Relaxed structures: Mg6InSn

In Mg6InSn, every In atom was replaced by Ga or Ag. Each began in the structure of Mg6InSn, and the atoms and the lattice relaxed within its symmetry.

Mg6InSn (P4/mmm), relaxed in r2SCAN (our DFT code):
{"group": "P4/mmm", "cell": {"a": 4.45, "c": 8.957}, "sites": [["In", "1c", 0.5, 0.5, 0], ["Mg", "1a", 0, 0, 0], ["Mg", "1b", 0, 0, 0.5], ["Mg", "4i", 0, 0.5, 0.2495], ["Sn", "1d", 0.5, 0.5, 0.5]]}

Mg6InSn (P4/mmm), relaxed in PBEsol (our DFT code):
{"group": "P4/mmm", "cell": {"a": 4.449, "c": 8.909}, "sites": [["In", "1c", 0.5, 0.5, 0], ["Mg", "1a", 0, 0, 0], ["Mg", "1b", 0, 0, 0.5], ["Mg", "4i", 0, 0.5, 0.2493], ["Sn", "1d", 0.5, 0.5, 0.5]]}

Mg6InSn (P4/mmm), relaxed in optB88-vdW (VASP):
{"group": "P4/mmm", "cell": {"a": 4.481, "c": 8.951}, "sites": [["In", "1c", 0.5, 0.5, 0], ["Mg", "1a", 0, 0, 0], ["Mg", "1b", 0, 0, 0.5], ["Mg", "4i", 0, 0.5, 0.2488], ["Sn", "1d", 0.5, 0.5, 0.5]]}

Mg6InSn (P4/mmm), relaxed in TPSS (VASP):
{"group": "P4/mmm", "cell": {"a": 4.48, "c": 8.951}, "sites": [["In", "1c", 0.5, 0.5, 0], ["Mg", "1a", 0, 0, 0], ["Mg", "1b", 0, 0, 0.5], ["Mg", "4i", 0, 0.5, 0.249], ["Sn", "1d", 0.5, 0.5, 0.5]]}

Mg6InSn (P4/mmm), relaxed in rMS-RPBEl (VASP):
{"group": "P4/mmm", "cell": {"a": 4.513, "c": 9.027}, "sites": [["In", "1c", 0.5, 0.5, 0], ["Mg", "1a", 0, 0, 0], ["Mg", "1b", 0, 0, 0.5], ["Mg", "4i", 0, 0.5, 0.2494], ["Sn", "1d", 0.5, 0.5, 0.5]]}

Mg6InSn (P4/mmm), relaxed in HSE03 (our DFT code):
{"group": "P4/mmm", "cell": {"a": 4.475, "c": 8.97}, "sites": [["In", "1c", 0.5, 0.5, 0], ["Mg", "1a", 0, 0, 0], ["Mg", "1b", 0, 0, 0.5], ["Mg", "4i", 0, 0.5, 0.2499], ["Sn", "1d", 0.5, 0.5, 0.5]]}

Mg6InSn (P4/mmm), relaxed in HSE06 (our DFT code):
{"group": "P4/mmm", "cell": {"a": 4.468, "c": 8.968}, "sites": [["In", "1c", 0.5, 0.5, 0], ["Mg", "1a", 0, 0, 0], ["Mg", "1b", 0, 0, 0.5], ["Mg", "4i", 0, 0.5, 0.2499], ["Sn", "1d", 0.5, 0.5, 0.5]]}

Mg6InSn (P4/mmm), relaxed in LDA (CP2K):
{"group": "P4/mmm", "cell": {"a": 4.451, "c": 8.873}, "sites": [["In", "1c", 0.5, 0.5, 0], ["Mg", "1a", 0, 0, 0], ["Mg", "1b", 0, 0, 0.5], ["Mg", "4i", 0, 0.5, 0.2498], ["Sn", "1d", 0.5, 0.5, 0.5]]}

Mg6GaSn (P4/mmm), relaxed in optB88-vdW (VASP):
{"group": "P4/mmm", "cell": {"a": 4.416, "c": 8.785}, "sites": [["Ga", "1c", 0.5, 0.5, 0], ["Mg", "1a", 0, 0, 0], ["Mg", "1b", 0, 0, 0.5], ["Mg", "4i", 0, 0.5, 0.2399], ["Sn", "1d", 0.5, 0.5, 0.5]]}

Mg6GaSn (P4/mmm), relaxed in rMS-RPBEl (VASP):
{"group": "P4/mmm", "cell": {"a": 4.455, "c": 8.874}, "sites": [["Ga", "1c", 0.5, 0.5, 0], ["Mg", "1a", 0, 0, 0], ["Mg", "1b", 0, 0, 0.5], ["Mg", "4i", 0, 0.5, 0.241], ["Sn", "1d", 0.5, 0.5, 0.5]]}

Mg6GaSn (P4/mmm), relaxed in HSE03 (our DFT code):
{"group": "P4/mmm", "cell": {"a": 4.416, "c": 8.793}, "sites": [["Ga", "1c", 0.5, 0.5, 0], ["Mg", "1a", 0, 0, 0], ["Mg", "1b", 0, 0, 0.5], ["Mg", "4i", 0, 0.5, 0.2424], ["Sn", "1d", 0.5, 0.5, 0.5]]}

Mg6GaSn (P4/mmm), relaxed in HSE06 (our DFT code):
{"group": "P4/mmm", "cell": {"a": 4.406, "c": 8.812}, "sites": [["Ga", "1c", 0.5, 0.5, 0], ["Mg", "1a", 0, 0, 0], ["Mg", "1b", 0, 0, 0.5], ["Mg", "4i", 0, 0.5, 0.2425], ["Sn", "1d", 0.5, 0.5, 0.5]]}

Mg6GaSn (P4/mmm), relaxed in LDA (CP2K):
{"group": "P4/mmm", "cell": {"a": 4.385, "c": 8.714}, "sites": [["Ga", "1c", 0.5, 0.5, 0], ["Mg", "1a", 0, 0, 0], ["Mg", "1b", 0, 0, 0.5], ["Mg", "4i", 0, 0.5, 0.24], ["Sn", "1d", 0.5, 0.5, 0.5]]}

Mg6AgSn (P4/mmm), relaxed in PBEsol (our DFT code):
{"group": "P4/mmm", "cell": {"a": 4.37, "c": 8.742}, "sites": [["Ag", "1c", 0.5, 0.5, 0], ["Mg", "1a", 0, 0, 0], ["Mg", "1b", 0, 0, 0.5], ["Mg", "4i", 0, 0.5, 0.2385], ["Sn", "1d", 0.5, 0.5, 0.5]]}

Mg6AgSn (P4/mmm), relaxed in optB88-vdW (VASP):
{"group": "P4/mmm", "cell": {"a": 4.398, "c": 8.788}, "sites": [["Ag", "1c", 0.5, 0.5, 0], ["Mg", "1a", 0, 0, 0], ["Mg", "1b", 0, 0, 0.5], ["Mg", "4i", 0, 0.5, 0.2378], ["Sn", "1d", 0.5, 0.5, 0.5]]}

Mg6AgSn (P4/mmm), relaxed in TPSS (VASP):
{"group": "P4/mmm", "cell": {"a": 4.402, "c": 8.805}, "sites": [["Ag", "1c", 0.5, 0.5, 0], ["Mg", "1a", 0, 0, 0], ["Mg", "1b", 0, 0, 0.5], ["Mg", "4i", 0, 0.5, 0.2384], ["Sn", "1d", 0.5, 0.5, 0.5]]}

Mg6AgSn (P4/mmm), relaxed in rMS-RPBEl (VASP):
{"group": "P4/mmm", "cell": {"a": 4.429, "c": 8.872}, "sites": [["Ag", "1c", 0.5, 0.5, 0], ["Mg", "1a", 0, 0, 0], ["Mg", "1b", 0, 0, 0.5], ["Mg", "4i", 0, 0.5, 0.2382], ["Sn", "1d", 0.5, 0.5, 0.5]]}

Mg6AgSn (P4/mmm), relaxed in HSE03 (our DFT code):
{"group": "P4/mmm", "cell": {"a": 4.44, "c": 8.726}, "sites": [["Ag", "1c", 0.5, 0.5, 0], ["Mg", "1a", 0, 0, 0], ["Mg", "1b", 0, 0, 0.5], ["Mg", "4i", 0, 0.5, 0.2397], ["Sn", "1d", 0.5, 0.5, 0.5]]}

Mg6AgSn (P4/mmm), relaxed in HSE06 (our DFT code):
{"group": "P4/mmm", "cell": {"a": 4.436, "c": 8.722}, "sites": [["Ag", "1c", 0.5, 0.5, 0], ["Mg", "1a", 0, 0, 0], ["Mg", "1b", 0, 0, 0.5], ["Mg", "4i", 0, 0.5, 0.2398], ["Sn", "1d", 0.5, 0.5, 0.5]]}

Mg6AgSn (P4/mmm), relaxed in LDA (CP2K):
{"group": "P4/mmm", "cell": {"a": 4.346, "c": 8.774}, "sites": [["Ag", "1c", 0.5, 0.5, 0], ["Mg", "1a", 0, 0, 0], ["Mg", "1b", 0, 0, 0.5], ["Mg", "4i", 0, 0.5, 0.2375], ["Sn", "1d", 0.5, 0.5, 0.5]]}

Mg6AgSn (P4/mmm), held on the lattice of Mg6InSn, relaxed in r2SCAN (our DFT code):
{"group": "P4/mmm", "cell": {"a": 4.449, "c": 8.961}, "sites": [["Ag", "1c", 0.5, 0.5, 0], ["Mg", "1a", 0, 0, 0], ["Mg", "1b", 0, 0, 0.5], ["Mg", "4i", 0, 0.5, 0.2394], ["Sn", "1d", 0.5, 0.5, 0.5]]}

Mg6AgSn (P4/mmm), held on the lattice of Mg6InSn, relaxed in PBEsol (our DFT code):
{"group": "P4/mmm", "cell": {"a": 4.45, "c": 8.907}, "sites": [["Ag", "1c", 0.5, 0.5, 0], ["Mg", "1a", 0, 0, 0], ["Mg", "1b", 0, 0, 0.5], ["Mg", "4i", 0, 0.5, 0.2376], ["Sn", "1d", 0.5, 0.5, 0.5]]}

Mg6AgSn (P4/mmm), held on the lattice of Mg6InSn, relaxed in optB88-vdW (VASP):
{"group": "P4/mmm", "cell": {"a": 4.481, "c": 8.953}, "sites": [["Ag", "1c", 0.5, 0.5, 0], ["Mg", "1a", 0, 0, 0], ["Mg", "1b", 0, 0, 0.5], ["Mg", "4i", 0, 0.5, 0.2369], ["Sn", "1d", 0.5, 0.5, 0.5]]}

Mg6AgSn (P4/mmm), held on the lattice of Mg6InSn, relaxed in rMS-RPBEl (VASP):
{"group": "P4/mmm", "cell": {"a": 4.514, "c": 9.026}, "sites": [["Ag", "1c", 0.5, 0.5, 0], ["Mg", "1a", 0, 0, 0], ["Mg", "1b", 0, 0, 0.5], ["Mg", "4i", 0, 0.5, 0.2374], ["Sn", "1d", 0.5, 0.5, 0.5]]}

Mg6AgSn (P4/mmm), held on the lattice of Mg6InSn, relaxed in HSE03 (our DFT code):
{"group": "P4/mmm", "cell": {"a": 4.474, "c": 8.971}, "sites": [["Ag", "1c", 0.5, 0.5, 0], ["Mg", "1a", 0, 0, 0], ["Mg", "1b", 0, 0, 0.5], ["Mg", "4i", 0, 0.5, 0.2401], ["Sn", "1d", 0.5, 0.5, 0.5]]}

Mg6AgSn (P4/mmm), held on the lattice of Mg6InSn, relaxed in HSE06 (our DFT code):
{"group": "P4/mmm", "cell": {"a": 4.468, "c": 8.97}, "sites": [["Ag", "1c", 0.5, 0.5, 0], ["Mg", "1a", 0, 0, 0], ["Mg", "1b", 0, 0, 0.5], ["Mg", "4i", 0, 0.5, 0.2404], ["Sn", "1d", 0.5, 0.5, 0.5]]}

Mg6AgSn (P4/mmm), held on the lattice of Mg6InSn, relaxed in LDA (CP2K):
{"group": "P4/mmm", "cell": {"a": 4.451, "c": 8.873}, "sites": [["Ag", "1c", 0.5, 0.5, 0], ["Mg", "1a", 0, 0, 0], ["Mg", "1b", 0, 0, 0.5], ["Mg", "4i", 0, 0.5, 0.2363], ["Sn", "1d", 0.5, 0.5, 0.5]]}
